Relaxed structures: ZrSi

In ZrSi, every Si atom was replaced by Al, Ge, Sn or Pb. Each began in the structure of ZrSi, and the atoms and the lattice relaxed within its symmetry.

ZrSi (Cmcm), relaxed in rev-vdW-DF2 (VASP):
{"group": "Cmcm", "cell": {"a": 3.76, "b": 9.936, "c": 3.759}, "sites": [["Si", "4c", 0, 0.4209, 0.75], ["Zr", "4c", 0, 0.1454, 0.75]]}

ZrSi (Cmcm), relaxed in HSE12s (our DFT code):
{"group": "Cmcm", "cell": {"a": 3.763, "b": 9.911, "c": 3.738}, "sites": [["Si", "4c", 0, 0.4213, 0.75], ["Zr", "4c", 0, 0.1453, 0.75]]}

ZrPb (Cmcm), relaxed in rev-vdW-DF2 (VASP):
{"group": "Cmcm", "cell": {"a": 4.188, "b": 10.962, "c": 4.298}, "sites": [["Pb", "4c", 0, 0.387, 0.25], ["Zr", "4c", 0, 0.1149, 0.25]]}

ZrPb (Cmcm), relaxed in OFR2 (VASP):
{"group": "Cmcm", "cell": {"a": 4.172, "b": 10.901, "c": 4.27}, "sites": [["Pb", "4c", 0, 0.3872, 0.25], ["Zr", "4c", 0, 0.1149, 0.25]]}

ZrPb (Cmcm), relaxed in r2SCAN+SOC (our DFT code):
{"group": "Cmcm", "cell": {"a": 4.175, "b": 11.001, "c": 4.302}, "sites": [["Pb", "4c", 0, 0.3863, 0.25], ["Zr", "4c", 0, 0.1141, 0.25]]}

ZrPb (Cmcm), relaxed in HSE12s (our DFT code):
{"group": "Cmcm", "cell": {"a": 4.181, "b": 10.934, "c": 4.284}, "sites": [["Pb", "4c", 0, 0.3891, 0.25], ["Zr", "4c", 0, 0.117, 0.25]]}

ZrPb (Cmcm), relaxed in LDA (SIESTA):
{"group": "Cmcm", "cell": {"a": 4.134, "b": 10.816, "c": 4.239}, "sites": [["Pb", "4c", 0, 0.388, 0.25], ["Zr", "4c", 0, 0.1171, 0.25]]}

ZrAl (Cmcm), held on the lattice of ZrSi, relaxed in r2SCAN (our DFT code):
{"group": "Cmcm", "cell": {"a": 3.768, "b": 9.946, "c": 3.761}, "sites": [["Al", "4c", 0, 0.4209, 0.75], ["Zr", "4c", 0, 0.1458, 0.75]]}

ZrAl (Cmcm), held on the lattice of ZrSi, relaxed in PBEsol (our DFT code):
{"group": "Cmcm", "cell": {"a": 3.728, "b": 9.881, "c": 3.744}, "sites": [["Al", "4c", 0, 0.4203, 0.25], ["Zr", "4c", 0, 0.1463, 0.25]]}

ZrAl (Cmcm), held on the lattice of ZrSi, relaxed in HSE06 (our DFT code):
{"group": "Cmcm", "cell": {"a": 3.761, "b": 9.918, "c": 3.741}, "sites": [["Al", "4c", 0, 0.4205, 0.75], ["Zr", "4c", 0, 0.1452, 0.75]]}
